Relaxed structures: Sn2P2O7

In Sn2P2O7, every P atom was replaced by N, As or Sb. Each began in the structure of Sn2P2O7, and the atoms and the lattice relaxed within its symmetry.

Sn2As2O7 (P21/c), held on the lattice of Sn2P2O7, relaxed in PBEsol (VASP):
{"group": "P2_1/c", "cell": {"a": 5.204, "b": 9.708, "c": 7.253, "beta": 114.73}, "sites": [["As", "4e", 0.1628, 0.1165, 0.9012], ["O", "2a", 0, 0, 0], ["O", "4e", 0.0358, 0.7396, 0.1659], ["O", "4e", 0.128, 0.0557, 0.6716], ["O", "4e", 0.4991, 0.1417, 0.0671], ["Sn", "4e", 0.3189, 0.6221, 0.0886]]}
